Relaxed structures: Li3Bi

In Li3Bi, every Li atom was replaced by Na, Cu or In. Each began in the structure of Li3Bi, and the atoms and the lattice relaxed within its symmetry.

Li3Bi (Fm-3m), relaxed in RPBE (GPAW):
{"group": "Fm-3m", "cell": {"a": 6.807}, "sites": [["Bi", "4a", 0, 0, 0], ["Li", "4b", 0, 0, 0.5], ["Li", "8c", 0.25, 0.25, 0.25]]}

Li3Bi (Fm-3m), relaxed in PBE+D3(BJ) (CP2K):
{"group": "Fm-3m", "cell": {"a": 6.593}, "sites": [["Bi", "4a", 0, 0, 0], ["Li", "4b", 0, 0, 0.5], ["Li", "8c", 0.25, 0.25, 0.25]]}

Na3Bi (Fm-3m), relaxed in r2SCAN (VASP):
{"group": "Fm-3m", "cell": {"a": 7.604}, "sites": [["Bi", "4a", 0, 0, 0], ["Na", "4b", 0, 0, 0.5], ["Na", "8c", 0.25, 0.25, 0.25]]}

Na3Bi (Fm-3m), relaxed in RPBE (GPAW):
{"group": "Fm-3m", "cell": {"a": 7.826}, "sites": [["Bi", "4a", 0, 0, 0], ["Na", "4b", 0, 0, 0.5], ["Na", "8c", 0.25, 0.25, 0.25]]}

Na3Bi (Fm-3m), relaxed in PBE+D3(BJ) (CP2K):
{"group": "Fm-3m", "cell": {"a": 7.574}, "sites": [["Bi", "4a", 0, 0, 0], ["Na", "4b", 0, 0, 0.5], ["Na", "8c", 0.25, 0.25, 0.25]]}

Cu3Bi (Fm-3m), unstable to distortion according to a learned potential, relaxed in r2SCAN (VASP):
{"group": "Fm-3m", "cell": {"a": 6.342}, "sites": [["Bi", "4a", 0, 0, 0], ["Cu", "4b", 0, 0, 0.5], ["Cu", "8c", 0.25, 0.25, 0.25]]}

Cu3Bi (Fm-3m), unstable to distortion according to a learned potential, relaxed in RPBE (GPAW):
{"group": "Fm-3m", "cell": {"a": 6.506}, "sites": [["Bi", "4a", 0, 0, 0], ["Cu", "4b", 0, 0, 0.5], ["Cu", "8c", 0.25, 0.25, 0.25]]}

Cu3Bi (Fm-3m), unstable to distortion according to a learned potential, relaxed in PBE+D3(BJ) (CP2K):
{"group": "Fm-3m", "cell": {"a": 6.33}, "sites": [["Bi", "4a", 0, 0, 0], ["Cu", "4b", 0, 0, 0.5], ["Cu", "8c", 0.25, 0.25, 0.25]]}

In3Bi (Fm-3m), unstable to distortion according to a learned potential, relaxed in r2SCAN (VASP):
{"group": "Fm-3m", "cell": {"a": 7.711}, "sites": [["Bi", "4a", 0, 0, 0], ["In", "4b", 0, 0, 0.5], ["In", "8c", 0.25, 0.25, 0.25]]}

In3Bi (Fm-3m), unstable to distortion according to a learned potential, relaxed in RPBE (GPAW):
{"group": "Fm-3m", "cell": {"a": 7.871}, "sites": [["Bi", "4a", 0, 0, 0], ["In", "4b", 0, 0, 0.5], ["In", "8c", 0.25, 0.25, 0.25]]}

In3Bi (Fm-3m), unstable to distortion according to a learned potential, relaxed in PBE+D3(BJ) (CP2K):
{"group": "Fm-3m", "cell": {"a": 7.683}, "sites": [["Bi", "4a", 0, 0, 0], ["In", "4b", 0, 0, 0.5], ["In", "8c", 0.25, 0.25, 0.25]]}

In3Bi (Fm-3m), held on the lattice of Li3Bi, relaxed in r2SCAN (VASP):
{"group": "Fm-3m", "cell": {"a": 6.682}, "sites": [["Bi", "4a", 0, 0, 0], ["In", "4b", 0, 0, 0.5], ["In", "8c", 0.25, 0.25, 0.25]]}

In3Bi (Fm-3m), held on the lattice of Li3Bi, relaxed in RPBE (GPAW):
{"group": "Fm-3m", "cell": {"a": 6.807}, "sites": [["Bi", "4a", 0, 0, 0], ["In", "4b", 0, 0, 0.5], ["In", "8c", 0.25, 0.25, 0.25]]}

In3Bi (Fm-3m), held on the lattice of Li3Bi, relaxed in PBE+D3(BJ) (CP2K):
{"group": "Fm-3m", "cell": {"a": 6.593}, "sites": [["Bi", "4a", 0, 0, 0], ["In", "4b", 0, 0, 0.5], ["In", "8c", 0.25, 0.25, 0.25]]}
